Relaxed structures: YAuO2

A uniaxial stress strained YAuO2 along [11-20]. Positive strain is tensile. The atoms and the rest of the lattice relaxed, so that the only stress is the imposed one.

YAuO2 (P63/mmc), relaxed in SCAN (VASP):
{"group": "P6_3/mmc", "cell": {"a": 3.562, "c": 11.931}, "sites": [["Au", "2c", "1/3", "2/3", 0.25], ["O", "4f", "1/3", "2/3", 0.0824], ["Y", "2a", 0, 0, 0]]}

YAuO2 (P63/mmc), -3% uniaxial strain along [11-20], relaxed in PBEsol (VASP):
{"group": "Cmcm", "cell": {"a": 3.427, "b": 6.162, "c": 12.059}, "sites": [["Au", "4c", 0, 0.3318, 0.25], ["O", "8f", 0, 0.3301, 0.0835], ["Y", "4a", 0, 0, 0]]}

YAuO2 (P63/mmc), -3% uniaxial strain along [11-20], relaxed in SCAN (VASP):
{"group": "Cmcm", "cell": {"a": 3.456, "b": 6.213, "c": 12.026}, "sites": [["Au", "4c", 0, 0.3319, 0.25], ["O", "8f", 0, 0.3303, 0.0835], ["Y", "4a", 0, 0, 0]]}

YAuO2 (P63/mmc), -1.5% uniaxial strain along [11-20], relaxed in PBEsol (VASP):
{"group": "Cmcm", "cell": {"a": 3.48, "b": 6.141, "c": 12.009}, "sites": [["Au", "4c", 0, 0.3326, 0.25], ["O", "8f", 0, 0.3318, 0.0829], ["Y", "4a", 0, 0, 0]]}

YAuO2 (P63/mmc), -1.5% uniaxial strain along [11-20], relaxed in SCAN (VASP):
{"group": "Cmcm", "cell": {"a": 3.51, "b": 6.192, "c": 11.978}, "sites": [["Au", "4c", 0, 0.3327, 0.25], ["O", "8f", 0, 0.3319, 0.083], ["Y", "4a", 0, 0, 0]]}

YAuO2 (P63/mmc), +1.5% uniaxial strain along [11-20], relaxed in PBEsol (VASP):
{"group": "Cmcm", "cell": {"a": 3.586, "b": 6.099, "c": 11.914}, "sites": [["Au", "4c", 0, 0.3339, 0.75], ["O", "8f", 0, 0.3348, 0.5817], ["Y", "4a", 0, 0, 0]]}

YAuO2 (P63/mmc), +1.5% uniaxial strain along [11-20], relaxed in SCAN (VASP):
{"group": "Cmcm", "cell": {"a": 3.616, "b": 6.148, "c": 11.885}, "sites": [["Au", "4c", 0, 0.3339, 0.75], ["O", "8f", 0, 0.3347, 0.5818], ["Y", "4a", 0, 0, 0]]}

YAuO2 (P63/mmc), +3% uniaxial strain along [11-20], relaxed in PBEsol (VASP):
{"group": "Cmcm", "cell": {"a": 3.639, "b": 6.076, "c": 11.87}, "sites": [["Au", "4c", 0, 0.3344, 0.75], ["O", "8f", 0, 0.3362, 0.5812], ["Y", "4a", 0, 0, 0]]}

YAuO2 (P63/mmc), +3% uniaxial strain along [11-20], relaxed in SCAN (VASP):
{"group": "Cmcm", "cell": {"a": 3.67, "b": 6.125, "c": 11.841}, "sites": [["Au", "4c", 0, 0.3343, 0.75], ["O", "8f", 0, 0.336, 0.5813], ["Y", "4a", 0, 0, 0]]}

YAuO2 (P63/mmc), +3% uniaxial strain along [11-20], other dimensions held, relaxed in PBEsol (VASP):
{"group": "Cmcm", "cell": {"a": 3.639, "b": 6.12, "c": 11.961}, "sites": [["Au", "4c", 0, 0.3341, 0.75], ["O", "8f", 0, 0.3354, 0.5816], ["Y", "4a", 0, 0, 0]]}

YAuO2 (P63/mmc), +3% uniaxial strain along [11-20], other dimensions held, relaxed in SCAN (VASP):
{"group": "Cmcm", "cell": {"a": 3.67, "b": 6.171, "c": 11.928}, "sites": [["Au", "4c", 0, 0.334, 0.75], ["O", "8f", 0, 0.3353, 0.5817], ["Y", "4a", 0, 0, 0]]}
